Relaxed structures: PtNiSi2

Films of PtNiSi2 with (010) faces were cut to different thicknesses. Each has the bulk's composition, and bare surfaces. Indices refer to the conventional cell of the ordered crystal (Pmc21). The in-plane lattice was held at the bulk's, and all atoms relaxed.

PtNiSi2 (Pmc21), relaxed in LDA (VASP):
{"group": "Pmc2_1", "cell": {"a": 3.425, "b": 5.751, "c": 5.339}, "sites": [["Ni", "2b", 0.5, 0.4469, 0.4937], ["Pt", "2a", 0, 0.0696, 0.5003], ["Si", "2a", 0, 0.3568, 0.1816], ["Si", "2b", 0.5, 0.1891, 0.8244]]}

The (010) surface of PtNiSi2 (Pmc21), 5.7 Å film, relaxed in LDA (VASP):
8
Lattice="5.3396 0 0 0 3.4246 0 0 0 17.9486" pbc="T T F"
Pt 2.841 0 6.745
Si 4.356 1.712 7.148
Si 0.894 0 8.027
Ni 2.588 1.712 8.732
Ni 5.258 1.712 9.217
Si 3.564 0 9.921
Si 1.686 1.712 10.801
Pt 0.171 0 11.204

The (010) surface of PtNiSi2 (Pmc21), 11.5 Å film, relaxed in LDA (VASP):
16
Lattice="5.3396 0 0 0 3.4246 0 0 0 23.6982" pbc="T T F"
Pt 2.878 0 6.757
Si 4.409 1.712 7.154
Si 0.91 0 8.028
Ni 2.59 1.712 8.7
Ni 5.286 1.712 9.276
Si 3.633 0 9.776
Si 1.688 1.712 10.756
Pt 5.304 0 11.469
Pt 2.634 0 12.229
Si 4.357 1.712 12.942
Si 0.963 0 13.922
Ni 2.617 1.712 14.422
Ni 5.26 1.712 14.998
Si 3.58 0 15.671
Si 1.739 1.712 16.544
Pt 0.208 0 16.941

The (010) surface of PtNiSi2 (Pmc21), 17.2 Å film, relaxed in LDA (VASP):
24
Lattice="5.3396 0 0 0 3.4246 0 0 0 29.4477" pbc="T T F"
Pt 2.89 0 6.756
Si 4.427 1.712 7.139
Si 0.917 0 8.012
Ni 2.608 1.712 8.698
Ni 5.303 1.712 9.267
Si 3.649 0 9.766
Si 1.701 1.712 10.753
Pt 5.316 0 11.457
Pt 2.644 0 12.238
Si 4.371 1.712 12.936
Si 0.945 0 13.897
Ni 2.608 1.712 14.415
Ni 5.278 1.712 15.033
Si 3.614 0 15.551
Si 1.701 1.712 16.512
Pt 5.314 0 17.21
Pt 2.646 0 17.991
Si 4.37 1.712 18.694
Si 0.98 0 19.682
Ni 2.633 1.712 20.181
Ni 5.278 1.712 20.749
Si 3.587 0 21.436
Si 1.758 1.712 22.309
Pt 0.22 0 22.692
